Relaxed structures: Pt2S3Se

Sheets with different numbers of layers were taken from layered Pt2S3Se, stacked as in the bulk. Each sheet stands free in vacuum, and its atoms and in-plane lattice relaxed.

Pt2S3Se (P2/m), relaxed in HSE06+D3 (VASP):
{"group": "P2/m", "cell": {"a": 8.076, "b": 3.573, "c": 8.13, "beta": 99.63}, "sites": [["Pt", "1a", 0, 0, 0], ["Pt", "1g", 0.5, 0, 0.5], ["Pt", "2n", 0.2479, 0.5, 0.7409], ["S", "2m", 0.4468, 0, 0.7787], ["S", "2n", 0.1966, 0.5, 0.0193], ["S", "2n", 0.3039, 0.5, 0.4633], ["Se", "2m", 0.0336, 0, 0.7007]]}

Pt2S3Se (P2/m), relaxed in rVV10 (our DFT code):
{"group": "P2/m", "cell": {"a": 8.127, "b": 3.669, "c": 8.238, "beta": 101.77}, "sites": [["Pt", "1a", 0, 0, 0], ["Pt", "1g", 0.5, 0, 0.5], ["Pt", "2n", 0.2509, 0.5, 0.7436], ["S", "2m", 0.4561, 0, 0.7847], ["S", "2n", 0.2026, 0.5, 0.0255], ["S", "2n", 0.2989, 0.5, 0.4614], ["Se", "2m", 0.0307, 0, 0.6974]]}

Pt2S3Se (P2/m), relaxed in r2SCAN+D3(BJ) (our DFT code):
{"group": "P2/m", "cell": {"a": 8.071, "b": 3.59, "c": 8.155, "beta": 99.99}, "sites": [["Pt", "1a", 0, 0, 0], ["Pt", "1g", 0.5, 0, 0.5], ["Pt", "2n", 0.2487, 0.5, 0.7418], ["S", "2m", 0.4501, 0, 0.7808], ["S", "2n", 0.1992, 0.5, 0.0216], ["S", "2n", 0.3019, 0.5, 0.4625], ["Se", "2m", 0.0325, 0, 0.7001]]}

A sheet of Pt2S3Se (P2/m), 1 layer, relaxed in HSE06+D3 (VASP):
12
Lattice="12.296 0 0 0 3.5493 0 0 0 15.8029" pbc="T T F"
Se 2.051 0 6.476
S 8.201 0 6.714
S 5.171 1.775 6.66
S 11.216 1.775 6.752
Pt 3.114 1.775 7.837
Pt 0 0 7.901
Pt 6.148 0 7.901
Pt 9.182 1.775 7.966
S 4.095 0 9.089
S 1.08 1.775 9.05
S 7.125 1.775 9.143
Se 10.246 0 9.326

A sheet of Pt2S3Se (P2/m), 1 layer, relaxed in rVV10 (our DFT code):
12
Lattice="12.5649 0 0 0 3.6267 0 0 0 15.8029" pbc="T T F"
Se 2.096 0 6.427
S 5.285 1.813 6.623
S 8.38 0 6.681
S 11.457 1.813 6.723
Pt 3.183 1.813 7.832
Pt 0 0 7.901
Pt 6.282 0 7.901
Pt 9.382 1.813 7.971
S 4.185 0 9.122
S 1.108 1.813 9.079
S 7.28 1.813 9.18
Se 10.469 0 9.376

A sheet of Pt2S3Se (P2/m), 1 layer, relaxed in r2SCAN+D3(BJ) (our DFT code):
12
Lattice="12.3398 0 0 0 3.562 0 0 0 15.8029" pbc="T T F"
Se 2.058 0 6.461
S 5.189 1.781 6.643
S 8.23 0 6.699
S 11.255 1.781 6.737
Pt 3.124 1.781 7.836
Pt 0 0 7.901
Pt 6.17 0 7.901
Pt 9.215 1.781 7.967
S 4.11 0 9.104
S 1.085 1.781 9.066
S 7.151 1.781 9.159
Se 10.282 0 9.342

A sheet of Pt2S3Se (P2/m), 2 layers, relaxed in HSE06+D3 (VASP):
24
Lattice="12.3289 0 0 0 3.5591 0 0 0 20.9512" pbc="T T F"
Se 2.049 0 6.388
S 8.206 0 6.622
S 5.166 1.78 6.566
S 11.231 1.78 6.67
Pt 3.108 1.78 7.748
Pt 6.145 0 7.804
Pt 12.32 0 7.812
Pt 9.189 1.78 7.876
S 4.092 0 8.988
S 1.073 1.78 8.95
S 7.119 1.78 9.03
Se 10.262 0 9.212
Se 8.164 0 11.74
S 11.308 1.78 11.922
S 2.006 0 11.964
S 5.024 1.78 12.001
Pt 6.106 0 13.139
Pt 12.281 0 13.147
Pt 9.237 1.78 13.075
Pt 2.989 1.78 13.203
S 10.22 0 14.329
S 7.195 1.78 14.281
S 0.932 1.78 14.385
Se 4.049 0 14.563

A sheet of Pt2S3Se (P2/m), 2 layers, relaxed in rVV10 (our DFT code):
24
Lattice="12.6257 0 0 0 3.6453 0 0 0 20.9512" pbc="T T F"
Se 2.115 0 6.407
S 8.392 0 6.63
S 5.284 1.823 6.597
S 11.507 1.823 6.686
Pt 3.187 1.823 7.82
Pt 6.291 0 7.865
Pt 12.623 0 7.866
Pt 9.409 1.823 7.918
S 1.098 1.823 9.042
S 4.194 0 9.097
S 7.296 1.823 9.114
Se 10.506 0 9.29
Se 8.364 0 11.661
S 11.574 1.823 11.838
S 2.05 0 11.854
S 5.146 1.823 11.909
Pt 9.461 1.823 13.033
Pt 6.247 0 13.085
Pt 12.579 0 13.086
Pt 3.058 1.823 13.131
S 10.478 0 14.322
S 7.363 1.823 14.266
S 0.96 1.823 14.354
Se 4.13 0 14.545

A sheet of Pt2S3Se (P2/m), 2 layers, relaxed in r2SCAN+D3(BJ) (our DFT code):
24
Lattice="12.3791 0 0 0 3.5743 0 0 0 20.9512" pbc="T T F"
Se 2.061 0 6.407
S 8.236 0 6.633
S 5.183 1.787 6.582
S 11.279 1.787 6.684
Pt 6.168 0 7.836
Pt 12.372 0 7.845
Pt 3.12 1.787 7.785
Pt 9.227 1.787 7.904
S 4.109 0 9.039
S 1.077 1.787 9
S 7.147 1.787 9.072
Se 10.303 0 9.25
Se 8.198 0 11.702
S 2.014 0 11.912
S 11.354 1.787 11.88
S 5.045 1.787 11.952
Pt 9.274 1.787 13.047
Pt 6.129 0 13.107
Pt 12.333 0 13.116
Pt 3.002 1.787 13.166
S 10.265 0 14.318
S 7.223 1.787 14.267
S 0.939 1.787 14.369
Se 4.061 0 14.544
